Relaxed structures: Sc2FePt

Films of Sc2FePt with (110) faces were cut to different thicknesses. Each has the bulk's composition, and bare surfaces. The in-plane lattice was held at the bulk's, and all atoms relaxed.

Sc2FePt (P4/mmm), relaxed in PBEsol:
{"group": "P4/mmm", "cell": {"a": 3.179, "c": 6.238}, "sites": [["Fe", "1c", 0.5, 0.5, 0], ["Pt", "1d", 0.5, 0.5, 0.5], ["Sc", "2g", 0, 0, 0.2348]]}

Sc2FePt (P4/mmm), relaxed in r2SCAN+rVV10:
{"group": "P4/mmm", "cell": {"a": 3.199, "c": 6.262}, "sites": [["Fe", "1c", 0.5, 0.5, 0], ["Pt", "1d", 0.5, 0.5, 0.5], ["Sc", "2g", 0, 0, 0.2351]]}

The (110) surface of Sc2FePt (P4/mmm), 4.5 Å film, relaxed in r2SCAN:
8
Lattice="6.2833 0 0 0 4.5395 0 0 0 15.2441" pbc="T T F"
Sc 1.614 2.27 6.332
Sc 4.67 2.27 6.332
Pt 3.142 0 6.661
Fe 0 0 7.269
Fe 0 2.27 7.975
Pt 3.142 2.27 8.583
Sc 1.614 0 8.912
Sc 4.67 0 8.912

The (110) surface of Sc2FePt (P4/mmm), 4.5 Å film, relaxed in PBEsol:
8
Lattice="6.2374 0 0 0 4.4958 0 0 0 15.2441" pbc="T T F"
Sc 1.596 2.248 6.333
Sc 4.642 2.248 6.333
Pt 3.119 0 6.683
Fe 0 0 7.245
Fe 0 2.248 7.999
Pt 3.119 2.248 8.561
Sc 1.596 0 8.911
Sc 4.642 0 8.911

The (110) surface of Sc2FePt (P4/mmm), 4.5 Å film, relaxed in r2SCAN+rVV10:
8
Lattice="6.2593 0 0 0 4.5242 0 0 0 15.2441" pbc="T T F"
Sc 1.607 2.262 6.323
Sc 4.652 2.262 6.323
Pt 3.13 0 6.669
Fe 0 0 7.266
Fe 0 2.262 7.978
Pt 3.13 2.262 8.575
Sc 1.607 0 8.921
Sc 4.652 0 8.921

The (110) surface of Sc2FePt (P4/mmm), 6.7 Å film, spin-polarized, relaxed in r2SCAN:
12
Lattice="6.2833 0 0 0 4.5395 0 0 0 17.4882" pbc="T T F"
Sc 1.56 2.27 6.38
Sc 4.723 2.27 6.38
Fe 0 0 6.564
Pt 3.142 0 6.562
Sc 1.547 0 8.744
Sc 4.736 0 8.744
Fe 0 2.27 8.744
Pt 3.142 2.27 8.744
Fe 0 0 10.925
Pt 3.142 0 10.926
Sc 1.56 2.27 11.109
Sc 4.723 2.27 11.109

The (110) surface of Sc2FePt (P4/mmm), 6.7 Å film, spin-polarized, relaxed in PBEsol:
12
Lattice="6.2374 0 0 0 4.4958 0 0 0 17.4882" pbc="T T F"
Sc 1.521 2.248 6.45
Sc 4.716 2.248 6.45
Pt 3.119 0 6.569
Fe 0 0 6.675
Sc 1.512 0 8.744
Sc 4.726 0 8.744
Fe 0 2.248 8.744
Pt 3.119 2.248 8.744
Fe 0 0 10.813
Pt 3.119 0 10.919
Sc 1.521 2.248 11.038
Sc 4.716 2.248 11.038

The (110) surface of Sc2FePt (P4/mmm), 6.7 Å film, spin-polarized, relaxed in r2SCAN+rVV10:
12
Lattice="6.2593 0 0 0 4.5242 0 0 0 17.4882" pbc="T T F"
Sc 1.554 2.262 6.377
Sc 4.705 2.262 6.377
Fe 0 0 6.569
Pt 3.13 0 6.57
Sc 1.539 0 8.744
Sc 4.721 0 8.744
Fe 0 2.262 8.744
Pt 3.13 2.262 8.744
Fe 0 0 10.92
Pt 3.13 0 10.918
Sc 1.554 2.262 11.111
Sc 4.705 2.262 11.111

The (110) surface of Sc2FePt (P4/mmm), 9.0 Å film, spin-polarized, relaxed in r2SCAN:
16
Lattice="6.2833 0 0 0 4.5395 0 0 0 19.7323" pbc="T T F"
Sc 1.63 2.27 6.164
Sc 4.653 2.27 6.164
Pt 3.142 0 6.519
Fe 0 0 6.737
Fe 0 2.27 8.212
Pt 3.142 2.27 8.552
Sc 1.569 0 8.787
Sc 4.714 0 8.787
Sc 1.569 2.27 10.945
Sc 4.714 2.27 10.945
Pt 3.142 0 11.181
Fe 0 0 11.521
Fe 0 2.27 12.995
Pt 3.142 2.27 13.213
Sc 1.63 0 13.568
Sc 4.653 0 13.568

The (110) surface of Sc2FePt (P4/mmm), 9.0 Å film, spin-polarized, relaxed in PBEsol:
16
Lattice="6.2374 0 0 0 4.4958 0 0 0 19.7323" pbc="T T F"
Sc 1.588 2.248 6.253
Sc 4.65 2.248 6.253
Pt 3.119 0 6.582
Fe 0 0 6.86
Fe 0 2.248 8.271
Pt 3.119 2.248 8.577
Sc 1.532 0 8.799
Sc 4.705 0 8.799
Sc 1.532 2.248 10.933
Sc 4.705 2.248 10.933
Pt 3.119 0 11.156
Fe 0 0 11.461
Fe 0 2.248 12.872
Pt 3.119 2.248 13.15
Sc 1.588 0 13.479
Sc 4.65 0 13.479

The (110) surface of Sc2FePt (P4/mmm), 9.0 Å film, spin-polarized, relaxed in r2SCAN+rVV10:
16
Lattice="6.2593 0 0 0 4.5242 0 0 0 19.7323" pbc="T T F"
Sc 1.621 2.262 6.162
Sc 4.638 2.262 6.162
Pt 3.13 0 6.533
Fe 0 0 6.747
Fe 0 2.262 8.217
Pt 3.13 2.262 8.552
Sc 1.561 0 8.795
Sc 4.699 0 8.795
Sc 1.561 2.262 10.937
Sc 4.699 2.262 10.937
Pt 3.13 0 11.18
Fe 0 0 11.516
Fe 0 2.262 12.986
Pt 3.13 2.262 13.199
Sc 1.621 0 13.57
Sc 4.638 0 13.57

The (110) surface of Sc2FePt (P4/mmm), 11.2 Å film, spin-polarized, relaxed in r2SCAN:
20
Lattice="6.2833 0 0 0 4.5395 0 0 0 21.9764" pbc="T T F"
Sc 1.622 2.27 6.183
Sc 4.661 2.27 6.183
Pt 3.142 0 6.489
Fe 0 0 6.672
Fe 0 2.27 8.275
Pt 3.142 2.27 8.586
Sc 1.559 0 8.741
Sc 4.724 0 8.741
Fe 0 0 10.988
Pt 3.142 0 10.988
Sc 1.502 2.27 10.988
Sc 4.781 2.27 10.988
Sc 1.559 0 13.235
Sc 4.724 0 13.235
Pt 3.142 2.27 13.39
Fe 0 2.27 13.701
Fe 0 0 15.305
Pt 3.142 0 15.487
Sc 1.622 2.27 15.793
Sc 4.661 2.27 15.793

The (110) surface of Sc2FePt (P4/mmm), 11.2 Å film, spin-polarized, relaxed in PBEsol:
20
Lattice="6.2374 0 0 0 4.4958 0 0 0 21.9764" pbc="T T F"
Sc 1.518 2.248 6.448
Sc 4.719 2.248 6.448
Fe 0 0 6.585
Pt 3.119 0 6.591
Fe 0 2.248 8.674
Pt 3.119 2.248 8.712
Sc 1.478 0 8.756
Sc 4.759 0 8.756
Fe 0 0 10.988
Pt 3.119 0 10.988
Sc 1.462 2.248 10.988
Sc 4.775 2.248 10.988
Sc 1.478 0 13.22
Sc 4.759 0 13.22
Fe 0 2.248 13.302
Pt 3.119 2.248 13.264
Fe 0 0 15.391
Pt 3.119 0 15.385
Sc 1.518 2.248 15.528
Sc 4.719 2.248 15.528

The (110) surface of Sc2FePt (P4/mmm), 11.2 Å film, spin-polarized, relaxed in r2SCAN+rVV10:
20
Lattice="6.2593 0 0 0 4.5242 0 0 0 21.9764" pbc="T T F"
Sc 1.614 2.262 6.191
Sc 4.645 2.262 6.191
Pt 3.13 0 6.509
Fe 0 0 6.686
Fe 0 2.262 8.289
Pt 3.13 2.262 8.599
Sc 1.551 0 8.752
Sc 4.709 0 8.752
Fe 0 0 10.988
Pt 3.13 0 10.988
Sc 1.494 2.262 10.988
Sc 4.765 2.262 10.988
Sc 1.551 0 13.225
Sc 4.709 0 13.225
Pt 3.13 2.262 13.378
Fe 0 2.262 13.687
Fe 0 0 15.29
Pt 3.13 0 15.467
Sc 1.614 2.262 15.785
Sc 4.645 2.262 15.785
